Relaxed structures: NbIr7

One point defect at a time was put into NbIr7: Ir vacancy (next to 12 Ir); C interstitial. The perfect cell has 32 atoms. Its lattice was held, and the atoms relaxed.

NbIr7 (Fm-3m), relaxed in r2SCAN+SOC:
{"group": "Fm-3m", "cell": {"a": 7.746}, "sites": [["Ir", "4b", 0, 0, 0.5], ["Ir", "24d", 0, 0.25, 0.25], ["Nb", "4a", 0, 0, 0]]}

A neutral Ir vacancy (next to 12 Ir) in NbIr7 (Fm-3m), 32-atom cell, relaxed in r2SCAN:
{"group": "Pm-3m", "cell": {"a": 7.745}, "sites": [["Ir", "3d", 0, 0, 0.5], ["Ir", "12i", 0, 0.2508, 0.2508], ["Ir", "12j", 0.2485, 0.2485, 0.5], ["Nb", "1a", 0, 0, 0], ["Nb", "3c", 0, 0.5, 0.5]]}

A neutral Ir vacancy (next to 12 Ir) in NbIr7 (Fm-3m), 32-atom cell, relaxed in PBEsol:
{"group": "Pm-3m", "cell": {"a": 7.712}, "sites": [["Ir", "3d", 0, 0, 0.5], ["Ir", "12i", 0, 0.2507, 0.2507], ["Ir", "12j", 0.2488, 0.2488, 0.5], ["Nb", "1a", 0, 0, 0], ["Nb", "3c", 0, 0.5, 0.5]]}

A neutral Ir vacancy (next to 12 Ir) in NbIr7 (Fm-3m), 32-atom cell, relaxed in r2SCAN+SOC:
{"group": "Pm-3m", "cell": {"a": 7.746}, "sites": [["Ir", "3d", 0, 0, 0.5], ["Ir", "12i", 0, 0.2508, 0.2508], ["Ir", "12j", 0.2488, 0.2488, 0.5], ["Nb", "1a", 0, 0, 0], ["Nb", "3c", 0, 0.5, 0.5]]}

A neutral C interstitial in NbIr7 (Fm-3m), 32-atom cell, relaxed in r2SCAN:
{"group": "P4mm", "cell": {"a": 7.745, "c": 7.745}, "sites": [["C", "1b", 0.5, 0.5, 0.2732], ["Ir", "1a", 0, 0, 0.4982], ["Ir", "1b", 0.5, 0.5, 0.5235], ["Ir", "2c", 0, 0.5, 0.9953], ["Ir", "4d", 0.2474, 0.2474, 0.5008], ["Ir", "4d", 0.2485, 0.2485, 0.9977], ["Ir", "4e", 0, 0.2497, 0.7494], ["Ir", "4e", 0, 0.2499, 0.2489], ["Ir", "4f", 0.2385, 0.5, 0.2469], ["Ir", "4f", 0.2469, 0.5, 0.7513], ["Nb", "1a", 0, 0, 0.9991], ["Nb", "1b", 0.5, 0.5, 0.9855], ["Nb", "2c", 0, 0.5, 0.5001]]}

A neutral C interstitial in NbIr7 (Fm-3m), 32-atom cell, relaxed in PBEsol:
{"group": "P4mm", "cell": {"a": 7.712, "c": 7.712}, "sites": [["C", "1b", 0.5, 0.5, 0.271], ["Ir", "1a", 0, 0, 0.4981], ["Ir", "1b", 0.5, 0.5, 0.5225], ["Ir", "2c", 0, 0.5, 0.9957], ["Ir", "4d", 0.2475, 0.2475, 0.5008], ["Ir", "4d", 0.2485, 0.2485, 0.9977], ["Ir", "4e", 0, 0.2496, 0.7495], ["Ir", "4e", 0, 0.2497, 0.2491], ["Ir", "4f", 0.2384, 0.5, 0.247], ["Ir", "4f", 0.2472, 0.5, 0.7511], ["Nb", "1a", 0, 0, 0.9991], ["Nb", "1b", 0.5, 0.5, 0.986], ["Nb", "2c", 0, 0.5, 0.5006]]}

A neutral C interstitial in NbIr7 (Fm-3m), 32-atom cell, relaxed in r2SCAN+SOC:
{"group": "P4mm", "cell": {"a": 7.746, "c": 7.746}, "sites": [["C", "1b", 0.5, 0.5, 0.2723], ["Ir", "1a", 0, 0, 0.4984], ["Ir", "1b", 0.5, 0.5, 0.523], ["Ir", "2c", 0, 0.5, 0.9954], ["Ir", "4d", 0.2475, 0.2475, 0.5008], ["Ir", "4d", 0.2486, 0.2486, 0.9978], ["Ir", "4e", 0, 0.2496, 0.7494], ["Ir", "4e", 0, 0.2499, 0.2489], ["Ir", "4f", 0.2382, 0.5, 0.2469], ["Ir", "4f", 0.2469, 0.5, 0.7511], ["Nb", "1a", 0, 0, 0.9994], ["Nb", "1b", 0.5, 0.5, 0.986], ["Nb", "2c", 0, 0.5, 0.5003]]}
